NaAu3S2 (C2/m)

NaAu3S2 was built from KAu3S2 (C2/m; itself made from KCu3S2 by substitution) by replacing K by Na.

Method
Structure relaxed by PBE in the program GPAW. Also run on that structure: the hybrid HSE06@PBE (GPAW). Relaxed separately: the machine-learned potential PET-MAD-S 1.6.

Computing times, on virtual CPUs of a shared server
Method | k-points | One run
PBE (GPAW) | 6×6×3 | 3.4 min on 8 CPUs
HSE06@PBE (GPAW) | 3×3×2 | 4.7 min on 4 CPUs
PET-MAD-S 1.6 | n/a | 1.3 s on 1 CPU
One run is the wall time to compute the 12-atom cell from scratch, at fixed geometry with those k-points, plus any analysis of its bands, orbitals and charges, which differs between methods.

A machine-learned potential finds that this structure, once disturbed, distorts and gains at least 29 meV per atom. The formation energy's elemental references include the S8 molecule.

Structure
The crystal is monoclinic (C2/m). Its primitive cell in POSCAR format:
NaAu3S2
1.0
4.4642 0 0
-2.2321 -8.7927 0.1281
0 3.5145 -7.6583
S Na Au
4 2 6
Direct
0.4946 0.9892 0.75
0.2292 0.4585 0.7561
0.7708 0.5415 0.2439
0.5054 0.0108 0.25
0.8592 0.7184 0.0222
0.1408 0.2816 0.9778
0.3615 0.7231 0.7496
0.9767 0.9534 0.6474
0.6385 0.2769 0.2504
0.3014 0.6027 0.3465
0.6986 0.3973 0.6535
0.0233 0.0466 0.3526

Properties
Band gap (eV): PBE gives 1.04, HSE06@PBE gives 1.82
Formation energy (eV/atom): PBE gives −0.239, PET-MAD-S 1.6 gives −0.315
Volume per atom (Å³): PBE gives 24.88, PET-MAD-S 1.6 gives 23.44
Harmonic-mean electron mass (m_e): PBE gives 0.367

In PBE the gap is indirect; the valence edge is mainly Au d and S p. Local-orbital vdW-DF-cx in the program SIESTA has no result, as its relaxation didn't settle in 14 steps.

Stability
At 0 K, PET-MAD-S 1.6 finds a vibration that is very soft or unstable.